Relaxed structures: PuRh2Si2

In PuRh2Si2, one Si atom in 10 was replaced by Al or Ga. All runs used one cell of 25 atoms, in which the atoms and the lattice relaxed.

PuRh2Si2 (I4/mmm), spin-polarized, not the ground state, relaxed in PBEsol (our DFT code):
{"group": "I4/mmm", "cell": {"a": 3.996, "c": 10.075}, "sites": [["Pu", "2a", 0, 0, 0], ["Rh", "4d", 0, 0.5, 0.25], ["Si", "4e", 0, 0, 0.3785]]}

PuRh2Si2 (I4/mmm), spin-polarized, not the ground state, relaxed in r2SCAN (our DFT code):
{"group": "I4/mmm", "cell": {"a": 4.047, "c": 10.122}, "sites": [["Pu", "2a", 0, 0, 0], ["Rh", "4d", 0, 0.5, 0.25], ["Si", "4e", 0, 0, 0.3762]]}

Al substituting for Si in PuRh2Si2 (I4/mmm), 1 in 10, spin-polarized, not the ground state, relaxed in PBEsol (our DFT code):
{"group": "I4", "cell": {"a": 8.97, "c": 10.091}, "sites": [["Al", "2a", 0, 0, 0.9767], ["Pu", "2a", 0, 0, 0.6013], ["Pu", "8c", 0.0999, 0.6989, 0.1009], ["Rh", "4b", 0, 0.5, 0.3504], ["Rh", "8c", 0.0992, 0.2007, 0.3518], ["Rh", "8c", 0.1018, 0.2033, 0.8455], ["Si", "2a", 0, 0, 0.2265], ["Si", "8c", 0.1007, 0.6988, 0.722], ["Si", "8c", 0.1013, 0.6993, 0.4784]]}

Ga substituting for Si in PuRh2Si2 (I4/mmm), 1 in 10, spin-polarized, not the ground state, relaxed in PBEsol (our DFT code):
{"group": "I4", "cell": {"a": 8.967, "c": 10.094}, "sites": [["Ga", "2a", 0, 0, 0.9841], ["Pu", "2a", 0, 0, 0.5999], ["Pu", "8c", 0.1001, 0.6992, 0.1005], ["Rh", "4b", 0, 0.5, 0.3498], ["Rh", "8c", 0.0995, 0.2011, 0.3516], ["Rh", "8c", 0.1015, 0.2025, 0.8454], ["Si", "2a", 0, 0, 0.2294], ["Si", "8c", 0.1004, 0.6991, 0.7214], ["Si", "8c", 0.1014, 0.6989, 0.4778]]}

Ga substituting for Si in PuRh2Si2 (I4/mmm), 1 in 10, spin-polarized, not the ground state, relaxed in r2SCAN (VASP):
{"group": "I4", "cell": {"a": 9.077, "c": 10.128}, "sites": [["Ga", "2a", 0, 0, 0.9809], ["Pu", "2a", 0, 0, 0.6], ["Pu", "8c", 0.0995, 0.6991, 0.1003], ["Rh", "4b", 0, 0.5, 0.3497], ["Rh", "8c", 0.0994, 0.201, 0.3516], ["Rh", "8c", 0.1016, 0.2029, 0.8455], ["Si", "2a", 0, 0, 0.2322], ["Si", "8c", 0.1005, 0.6995, 0.7233], ["Si", "8c", 0.1014, 0.699, 0.4762]]}
